Relaxed structures: AgAl5

In AgAl5, a fraction x of the Ag atoms was replaced by Cu. Every composition used one cell of 12 atoms with 2 of these sites, and the atoms and the lattice relaxed.

AgAl5 (C2/m), relaxed in r2SCAN (our DFT code):
{"group": "C2/m", "cell": {"a": 4.97, "b": 2.855, "c": 13.663, "beta": 90.19}, "sites": [["Ag", "2a", 0, 0, 0], ["Al", "2c", 0, 0, 0.5], ["Al", "4i", 0.1659, 0.5, 0.8331], ["Al", "4i", 0.1677, 0.5, 0.3329]]}

AgAl5 (C2/m), relaxed in PBEsol (our DFT code):
{"group": "C2/m", "cell": {"a": 4.996, "b": 2.863, "c": 13.619, "beta": 90.37}, "sites": [["Ag", "2a", 0, 0, 0], ["Al", "2c", 0, 0, 0.5], ["Al", "4i", 0.165, 0.5, 0.8353], ["Al", "4i", 0.1686, 0.5, 0.3316]]}

AgAl5 (C2/m), relaxed in optPBE-vdW (VASP):
{"group": "C2/m", "cell": {"a": 5.08, "b": 2.901, "c": 13.775, "beta": 90.49}, "sites": [["Ag", "2a", 0, 0, 0], ["Al", "2c", 0, 0, 0.5], ["Al", "4i", 0.1639, 0.5, 0.8332], ["Al", "4i", 0.1697, 0.5, 0.3326]]}

AgAl5 (C2/m), relaxed in r2SCAN+rVV10 (our DFT code):
{"group": "C2/m", "cell": {"a": 4.957, "b": 2.85, "c": 13.643, "beta": 90.17}, "sites": [["Ag", "2a", 0, 0, 0], ["Al", "2c", 0, 0, 0.5], ["Al", "4i", 0.166, 0.5, 0.8335], ["Al", "4i", 0.1676, 0.5, 0.3326]]}

CuAgAl10 (C2/m), relaxed in PBEsol (our DFT code):
{"group": "C2/m", "cell": {"a": 27.326, "b": 2.848, "c": 4.925, "beta": 99.96}, "sites": [["Ag", "2d", 0, 0.5, 0.5], ["Al", "4i", 0.0774, 0.5, 0.9181], ["Al", "4i", 0.0801, 0, 0.4067], ["Al", "4i", 0.1632, 0, 0.8309], ["Al", "4i", 0.1648, 0.5, 0.3293], ["Al", "4i", 0.2494, 0.5, 0.7506], ["Cu", "2a", 0, 0, 0]]}

CuAgAl10 (C2/m), relaxed in optPBE-vdW (VASP):
{"group": "C2/m", "cell": {"a": 27.6, "b": 2.884, "c": 5.01, "beta": 100.12}, "sites": [["Ag", "2d", 0, 0.5, 0.5], ["Al", "4i", 0.0781, 0.5, 0.9203], ["Al", "4i", 0.081, 0, 0.4079], ["Al", "4i", 0.1634, 0, 0.8321], ["Al", "4i", 0.1653, 0.5, 0.33], ["Al", "4i", 0.2493, 0.5, 0.7509], ["Cu", "2a", 0, 0, 0]]}

CuAgAl10 (C2/m), relaxed in r2SCAN+rVV10 (our DFT code):
{"group": "C2/m", "cell": {"a": 27.33, "b": 2.831, "c": 4.893, "beta": 99.95}, "sites": [["Ag", "2d", 0, 0.5, 0.5], ["Al", "4i", 0.0782, 0.5, 0.9191], ["Al", "4i", 0.0808, 0, 0.4086], ["Al", "4i", 0.1638, 0, 0.832], ["Al", "4i", 0.1651, 0.5, 0.3304], ["Al", "4i", 0.2495, 0.5, 0.7505], ["Cu", "2a", 0, 0, 0]]}

CuAl5 (C2/m), relaxed in r2SCAN (our DFT code):
{"group": "C2/m", "cell": {"a": 4.862, "b": 2.812, "c": 13.254, "beta": 90.03}, "sites": [["Al", "2c", 0, 0, 0.5], ["Al", "4i", 0.1665, 0.5, 0.6748], ["Al", "4i", 0.1668, 0.5, 0.1512], ["Cu", "2a", 0, 0, 0]]}

CuAl5 (C2/m), relaxed in PBEsol (our DFT code):
{"group": "C2/m", "cell": {"a": 4.888, "b": 2.826, "c": 13.241, "beta": 90.0}, "sites": [["Al", "2c", 0, 0, 0.5], ["Al", "4i", 0.1666, 0.5, 0.6758], ["Al", "4i", 0.1667, 0.5, 0.1496], ["Cu", "2a", 0, 0, 0]]}

CuAl5 (C2/m), relaxed in optPBE-vdW (VASP):
{"group": "C2/m", "cell": {"a": 4.964, "b": 2.864, "c": 13.356, "beta": 90.03}, "sites": [["Al", "2c", 0, 0, 0.5], ["Al", "4i", 0.1665, 0.5, 0.8492], ["Al", "4i", 0.1669, 0.5, 0.3244], ["Cu", "2a", 0, 0, 0]]}
